Computed properties of Ir4Pd4Ge3Si5 (Pm)

Ir4Pd4Ge3Si5 was modelled from Co4Ni4Ge3Si5 (Pm; itself made from NiSi by substitution) by replacing Co by Ir, then replacing Ni by Pd.

The DFT code relaxed the cell in PBEsol, with the DFT code's soft PAW datasets, plane waves to 420 eV, Gaussian smearing of 0.1 eV. A copy was also relaxed with the machine-learned potential PET-OMat-S.

Computing times, on virtual CPUs of a shared Intel Xeon (Granite Rapids) server
Method | k-points | One run
PBEsol | 6×10×3 | 4.4 min on 2 CPUs
r2SCAN | 6×10×3 | 2.1 min on 4 CPUs
PET-OMat-S | n/a | under 1 s on 1 CPU
One run is the wall time to compute the 16-atom cell from scratch, at fixed geometry with those k-points, plus any analysis of its bands, orbitals and charges, which differs between methods.

The density of states is a broadened average over interpolated bands, and can be 20% or more from the value at the Fermi level itself.

The crystal is monoclinic (Pm). Its primitive cell in POSCAR format:
Ir4Pd4Ge3Si5
1.0
6.1035 -0.0119 0
0 0 3.529
0.0365 -10.9942 0
Si Ir Pd Ge
5 4 4 3
Direct
0.4134 0.5 0.0887
0.9303 0 0.1561
0.0814 0.5 0.3346
0.5772 0 0.907
0.0805 0.5 0.8403
0.2937 0 0.2473
0.6952 0.5 0.7602
0.3007 0 0.7523
0.2062 0 0.999
0.695 0.5 0.2454
0.8088 0.5 0.0042
0.1883 0 0.4952
0.8126 0.5 0.4982
0.5776 0 0.4042
0.419 0.5 0.5997
0.9203 0 0.6677

Property | Method and value
Formation energy (eV/atom) | PBEsol gives −0.615, PET-OMat-S gives −0.550
Volume per atom (Å³) | PBEsol gives 14.80, PET-OMat-S gives 15.36
Bulk modulus (GPa) | PET-OMat-S gives 162
Density of states within 0.4 eV of E_F (states/eV per atom) | PBEsol gives 0.26

It has no band gap in PBEsol.

At 0 K, PET-OMat-S finds it unstable, with imaginary vibration in a supercell of 64 atoms (down to 33i cm⁻¹).